Relaxed structures: FeB4

Biaxial strain was applied to FeB4 in the (100) plane. Positive strain is tensile. The atoms and the rest of the lattice relaxed, so that the only stress is the imposed one.

FeB4 (Pnnm), relaxed in LDA (Quantum ESPRESSO):
{"group": "Pnnm", "cell": {"a": 4.436, "b": 5.227, "c": 2.968}, "sites": [["B", "4g", 0.1616, 0.8735, 0.5], ["B", "4g", 0.2498, 0.6875, 0], ["Fe", "2d", 0, 0.5, 0.5]]}

FeB4 (Pnnm), relaxed in SCAN (VASP):
{"group": "Pnnm", "cell": {"a": 4.499, "b": 5.244, "c": 2.995}, "sites": [["B", "4g", 0.164, 0.8739, 0.5], ["B", "4g", 0.2494, 0.1883, 0.5], ["Fe", "2d", 0, 0.5, 0.5]]}

FeB4 (Pnnm), -0.8% biaxial strain in the (100) plane, relaxed in PBEsol (VASP):
{"group": "Pnnm", "cell": {"a": 4.499, "b": 5.223, "c": 2.966}, "sites": [["B", "4g", 0.1581, 0.8735, 0.5], ["B", "4g", 0.2483, 0.6877, 0], ["Fe", "2d", 0, 0.5, 0.5]]}

FeB4 (Pnnm), -0.8% biaxial strain in the (100) plane, relaxed in LDA (Quantum ESPRESSO):
{"group": "Pnnm", "cell": {"a": 4.464, "b": 5.186, "c": 2.945}, "sites": [["B", "4g", 0.1587, 0.8733, 0.5], ["B", "4g", 0.2489, 0.6875, 0], ["Fe", "2d", 0, 0.5, 0.5]]}

FeB4 (Pnnm), -1.6% biaxial strain in the (100) plane, relaxed in PBEsol (VASP):
{"group": "Pnnm", "cell": {"a": 4.533, "b": 5.181, "c": 2.942}, "sites": [["B", "4g", 0.1555, 0.8733, 0.5], ["B", "4g", 0.2477, 0.6877, 0], ["Fe", "2d", 0, 0.5, 0.5]]}

FeB4 (Pnnm), -1.6% biaxial strain in the (100) plane, relaxed in LDA (Quantum ESPRESSO):
{"group": "Pnnm", "cell": {"a": 4.498, "b": 5.144, "c": 2.921}, "sites": [["B", "4g", 0.1556, 0.8732, 0.5], ["B", "4g", 0.2481, 0.6876, 0], ["Fe", "2d", 0, 0.5, 0.5]]}

FeB4 (Pnnm), -2.4% biaxial strain in the (100) plane, relaxed in PBEsol (VASP):
{"group": "Pnnm", "cell": {"a": 4.568, "b": 5.139, "c": 2.918}, "sites": [["B", "4g", 0.1525, 0.8734, 0.5], ["B", "4g", 0.2469, 0.6879, 0], ["Fe", "2d", 0, 0.5, 0.5]]}

FeB4 (Pnnm), -2.4% biaxial strain in the (100) plane, relaxed in LDA (Quantum ESPRESSO):
{"group": "Pnnm", "cell": {"a": 4.531, "b": 5.102, "c": 2.897}, "sites": [["B", "4g", 0.1527, 0.8733, 0.5], ["B", "4g", 0.2473, 0.6878, 0], ["Fe", "2d", 0, 0.5, 0.5]]}

FeB4 (Pnnm), -2.4% biaxial strain in the (100) plane, relaxed in SCAN (VASP):
{"group": "Pnnm", "cell": {"a": 4.585, "b": 5.118, "c": 2.922}, "sites": [["B", "4g", 0.156, 0.8734, 0.5], ["B", "4g", 0.2474, 0.6885, 0], ["Fe", "2d", 0, 0.5, 0.5]]}

FeB4 (Pnnm), -2.4% biaxial strain in the (100) plane, other dimensions held, relaxed in PBEsol (VASP):
{"group": "Pnnm", "cell": {"a": 4.47, "b": 5.139, "c": 2.918}, "sites": [["B", "4g", 0.1555, 0.8739, 0.5], ["B", "4g", 0.2467, 0.6882, 0], ["Fe", "2d", 0, 0.5, 0.5]]}

FeB4 (Pnnm), -2.4% biaxial strain in the (100) plane, other dimensions held, relaxed in LDA (Quantum ESPRESSO):
{"group": "Pnnm", "cell": {"a": 4.436, "b": 5.102, "c": 2.897}, "sites": [["B", "4g", 0.1557, 0.8738, 0.5], ["B", "4g", 0.2471, 0.6881, 0], ["Fe", "2d", 0, 0.5, 0.5]]}
